Relaxed structures: KGdS2

Films of KGdS2 with (11-20) faces were cut to different thicknesses. Each has the bulk's composition, and bare surfaces. The in-plane lattice was held at the bulk's, and all atoms relaxed.

The (11-20) surface of KGdS2 (R-3m), 4.0 Å film, spin-polarized, relaxed in PBEsol:
8
Lattice="7.6063 0 0 -2.1463 6.6611 0 0 0 15.0203" pbc="T T F"
K -1.073 3.331 6.38
S 1.699 1.477 6.456
S 3.761 5.184 6.456
Gd 3.803 0 7.1
Gd 2.73 3.331 7.921
K 0 0 8.641
S 4.835 1.854 8.564
S 0.625 4.807 8.564

The (11-20) surface of KGdS2 (R-3m), 4.0 Å film, spin-polarized, relaxed in r2SCAN:
8
Lattice="7.6901 -0.0027 0 -2.1723 6.7418 0 0 0 15.0203" pbc="T T F"
S 1.726 1.472 6.437
K -1.086 3.371 6.354
S 3.792 5.267 6.437
Gd 3.845 -0.001 7.136
Gd 2.759 3.37 7.884
S 4.878 1.896 8.583
S 0.64 4.843 8.583
K 0 0 8.666

The (11-20) surface of KGdS2 (R-3m), 6.1 Å film, spin-polarized, relaxed in PBEsol:
12
Lattice="7.6063 0 0 -2.1463 6.6611 0 0 0 17.0405" pbc="T T F"
K -1.073 3.331 6.334
S 1.812 1.657 6.506
S 3.648 5.004 6.506
Gd 3.803 0 6.735
K 0 0 8.52
S 4.94 1.617 8.52
Gd 2.73 3.331 8.52
S 0.52 5.044 8.52
Gd 3.803 0 10.305
S 1.812 1.657 10.534
S 3.648 5.004 10.534
K -1.073 3.331 10.707

The (11-20) surface of KGdS2 (R-3m), 6.1 Å film, spin-polarized, relaxed in r2SCAN:
12
Lattice="7.6901 -0.0027 0 -2.1723 6.7418 0 0 0 17.0405" pbc="T T F"
K -1.086 3.371 6.291
S 1.836 1.667 6.48
S 3.682 5.073 6.48
Gd 3.845 -0.001 6.727
K 0 0 8.52
S 4.996 1.642 8.52
Gd 2.759 3.37 8.52
S 0.522 5.097 8.52
Gd 3.845 -0.001 10.314
S 1.836 1.667 10.56
S 3.682 5.073 10.56
K -1.086 3.371 10.75

The (11-20) surface of KGdS2 (R-3m), 8.1 Å film, spin-polarized, relaxed in PBEsol:
16
Lattice="7.6063 0 0 -2.1463 6.6611 0 0 0 19.0608" pbc="T T F"
K -1.073 3.331 6.386
S 1.788 1.637 6.477
S 3.672 5.024 6.477
Gd 3.803 0 6.864
Gd 2.73 3.331 8.306
K 0 0 8.409
S 4.893 1.613 8.574
S 0.567 5.049 8.574
S 1.641 1.718 10.487
S 3.819 4.943 10.487
K -1.073 3.331 10.652
Gd 3.803 0 10.755
Gd 2.73 3.331 12.196
S 4.746 1.694 12.584
S 0.714 4.968 12.584
K 0 0 12.674

The (11-20) surface of KGdS2 (R-3m), 8.1 Å film, spin-polarized, relaxed in r2SCAN:
16
Lattice="7.6901 -0.0027 0 -2.1723 6.7418 0 0 0 19.0608" pbc="T T F"
K -1.086 3.371 6.327
S 1.811 1.648 6.432
S 3.707 5.091 6.432
Gd 3.845 -0.001 6.853
Gd 2.759 3.37 8.267
K 0 0 8.394
S 4.947 1.641 8.559
S 0.571 5.098 8.559
S 1.657 1.727 10.502
S 3.861 5.012 10.502
K -1.086 3.371 10.667
Gd 3.845 -0.001 10.794
Gd 2.759 3.37 12.207
S 4.793 1.72 12.629
S 0.725 5.019 12.629
K 0 0 12.734
